Crystal record: Y2ScInO (P4/mmm)

The starting structure is a calculated one from the Alexandria database (agm001614657).

We optimised the atoms and lattice with plane-wave r2SCAN in our DFT code, keeping the symmetry. For comparison we relaxed it with PBEsol (our DFT code).

Computing times, on virtual CPUs of a shared AMD EPYC server
Method | k-points | One run
r2SCAN (our DFT code) | 8×8×9 | 25 s on 1 CPU
PBEsol (our DFT code) | 8×8×9 | 19 s on 1 CPU
r2SCAN+D3(BJ)-ATM (our DFT code) | 8×8×9 | 16 s on 1 CPU
mBEEF (VASP) | 8×8×9 | not given
HSE06 (our DFT code) | 7×7×7 | 22 s on 4 CPUs
HSEsol (our DFT code) | 7×7×7 | 29 s on 4 CPUs
One run is the wall time to compute the 5-atom cell from scratch, at fixed geometry with those k-points, plus any analysis of its bands, orbitals and charges, which differs between methods.

The plasma energy is the unscreened one, from the bands' slopes on the Fermi surface, which was sampled on a fine grid of its own, and not on the k-mesh. It is not the plasmon's energy, which is shifted by transitions between bands. Among metals that have been measured, Drude fits to optical data mostly come within 10% of such values for simple and noble metals. They are up to about 40% lower for transition metals and their compounds, and lower still for strongly correlated ones. The mean over directions is a root mean square. The resistivity is only the part that phonons cause in a perfect, ordered crystal, by the Boltzmann equation with harmonic phonons and no thermal expansion. In tests, half of 74 compounds measured 1.1 to 2 times r2SCAN's value, or 1.2 to 2.1 times PBEsol's, in part from their defects. A quarter measured more, carbides often several times as much, and a few about a third less than was computed. Oxides are less sure: in IrO₂, both functionals give only about a quarter of a clean crystal's value. With a mean free path under about 3 nm a real metal's resistivity begins to saturate. That is left out, and may be why PBEsol puts titanium's and vanadium's about 25% high. Vanadium's is 60% high in r2SCAN, which makes its coupling too strong. The mean over directions is the inverse of the mean conductivity, and is near a polycrystal's value.

The crystal is tetragonal (P4/mmm). Its primitive cell in extended XYZ format, in Å:
5
Lattice="4.8043 0 0 0 4.8043 0 0 0 4.423" pbc="T T T"
O 0 0 2.211
Sc 0 0 0
Y 0 2.402 2.211
Y 2.402 0 2.211
In 2.402 2.402 0

Formation energy (eV/atom): r2SCAN gives −1.597, PBEsol gives −1.539
Volume per atom (Å³): r2SCAN gives 20.42, PBEsol gives 19.76
Resistivity from phonons at 300 K (mean over directions), in μΩ cm: r2SCAN gives 60.0, PBEsol gives 37.6
Drude plasma energy (mean over directions), in eV: r2SCAN gives 3.60, PBEsol gives 3.70

It has no band gap in r2SCAN, and the states at the Fermi level are mainly Y d and Sc d. It has none in HSE06 or HSEsol either.

At 0 K, r2SCAN finds no imaginary vibration in a supercell of 135 atoms, though the machine-learned potential SevenNet-l3i5 finds it unstable, with imaginary vibration in a supercell of 80 atoms (down to 148i cm⁻¹).